Relaxed structures: SnSiO4

The outermost plane of O on both faces of a (010) film of SnSiO4 was replaced by S or Se. The film has 18 atoms in its cell. They relaxed, at the in-plane lattice that an earlier step gave it.

A (010) film of SnSiO4, about 10 Å thick ({110} on the underlying tetragonal axes), relaxed in PBE (Quantum ESPRESSO):
18
Lattice="6.3257 0 0 0 2.9759 0 0 0 21.8025" pbc="T T F"
O 3.163 1.488 6.478
O 1.314 0 7.405
Si 3.163 0 7.424
O 5.012 0 7.405
Sn 0 1.488 7.753
O 3.163 1.488 8.796
O 0 1.488 9.761
Si 0 0 10.901
O 1.736 0 10.901
O 4.589 0 10.901
Sn 3.163 1.488 10.901
O 0 1.488 12.042
O 3.163 1.488 13.007
Sn 0 1.488 14.05
O 1.314 0 14.397
Si 3.163 0 14.378
O 5.012 0 14.397
O 3.163 1.488 15.324

A (010) film of SnSiO4, about 10 Å thick ({110} on the underlying tetragonal axes), with S for the outermost O, relaxed in PBE (Quantum ESPRESSO):
18
Lattice="6.3257 0 0 0 2.9759 0 0 0 21.8388" pbc="T T F"
S 3.163 1.488 5.88
Si 3.163 0 7.492
O 1.328 0 7.583
O 4.998 0 7.583
Sn 0 1.488 7.768
O 3.163 1.488 8.715
O 0 1.488 9.796
Si 0 0 10.919
O 1.766 0 10.919
O 4.559 0 10.919
Sn 3.163 1.488 10.919
O 0 1.488 12.042
O 3.163 1.488 13.124
Sn 0 1.488 14.071
O 1.328 0 14.256
Si 3.163 0 14.347
O 4.998 0 14.256
S 3.163 1.488 15.959

A (010) film of SnSiO4, about 10 Å thick ({110} on the underlying tetragonal axes), with Se for the outermost O, relaxed in PBE (Quantum ESPRESSO):
18
Lattice="6.3257 0 0 0 2.9759 0 0 0 21.8388" pbc="T T F"
Se 3.163 1.488 5.674
O 1.408 0 7.748
Si 3.163 0 7.684
O 4.918 0 7.748
Sn 0 1.488 7.661
O 3.163 1.488 8.755
O 0 1.488 9.778
Si 0 0 10.919
O 1.79 0 10.919
O 4.536 0 10.919
Sn 3.163 1.488 10.919
O 0 1.488 12.061
O 3.163 1.488 13.084
O 1.408 0 14.091
O 4.918 0 14.091
Si 3.163 0 14.154
Sn 0 1.488 14.178
Se 3.163 1.488 16.165
